Computed properties of LaCu2BiO2Se2 (Cmm2)

LaCu2BiO2Se2 was built from LaCu2BiO2Te2 (P4mm) by rearranging the La and Bi atoms into a pattern of space group Cmm2, then replacing Te by Se.

Method
The geometry is from r2SCAN (VASP, 520 eV cutoff) under symmetry constraints. Single-point runs followed with the hybrid HSE06 (VASP).

Computing times, on virtual CPUs of a shared Intel Xeon server
Method | k-points | One run
r2SCAN (VASP) | 4×4×2 | not given
rSCAN (GPAW) | 4×4×2 | 37 min on 8 CPUs
M05 (VASP) | 2×2×1 | not given
HSE06 (VASP) | 2×2×1 | not given
One run is the wall time to compute the 24-atom cell from scratch, at fixed geometry with those k-points, plus any analysis of its bands, orbitals and charges, which differs between methods.

The HSE06 k-mesh misses a band edge, which was reached by a step of 0.35 eV along the r2SCAN bands. Spin-orbit coupling is left out of the properties listed below, though the crystal holds Bi. Optical values are for the mean permittivity over polarisations, from direct transitions, broadened by 0.1 eV or more, and lack excitons, local fields and phonons. They have a k-mesh of their own (6×6×4), which can leave them a few per cent off. For HSE06 they come from the transitions of r2SCAN, all moved by the difference between the direct gaps, which can jump by a few tenths of an eV where that gap changes its k-point or its bands. The onset of absorption is not the band gap. In tests on known crystals, it was typically 23% too low in PBEsol and 8% too low in r2SCAN, but 9% too high with the hybrid HSE06.

Structure
data_LaCu2BiO2Se2
_symmetry_space_group_name_H-M 'Cmm2'
_symmetry_Int_Tables_number 35
_cell_length_a 5.639
_cell_length_b 16.918
_cell_length_c 8.936
_cell_angle_alpha 90
_cell_angle_beta 90
_cell_angle_gamma 90
loop_
_atom_site_label
_atom_site_fract_x
_atom_site_fract_y
_atom_site_fract_z
O1 0.25 0.25 0.1227
O2 0.243 0.0833 0.1319
Cu1 0.25 0.25 0.6273
Cu2 0.2505 0.084 0.6288
Se1 0 0.3338 0.4595
Se2 0 0 0.4639
Se3 0 0.1678 0.7984
Se4 0 0.5 0.7994
La1 0 0.3364 0.9761
Bi1 0 0 0.0049
Bi2 0 0.1696 0.2564
La2 0 0.5 0.285

Properties
Property | r2SCAN | HSE06
Band gap (eV) | 1.18 | 1.88
Formation energy (eV/atom) | −1.506 | n/a
Volume per atom (Å³) | 17.76 | n/a
Onset of strong absorption (10 per μm), in eV | 2.03 | 2.67

In r2SCAN the gap is nearly direct; the valence edge is mainly Cu d and Se p. M05 typically makes a semiconductor's gap 0.8 eV too wide. The hybrid M05 in the program VASP disagrees on the band gap, giving 2.69 eV. mBJ in the program VASP has no result, as it failed a test of convergence.

Stability
At 0 K, the machine-learned potential SevenNet-0 finds no imaginary vibration in a supercell of 48 atoms.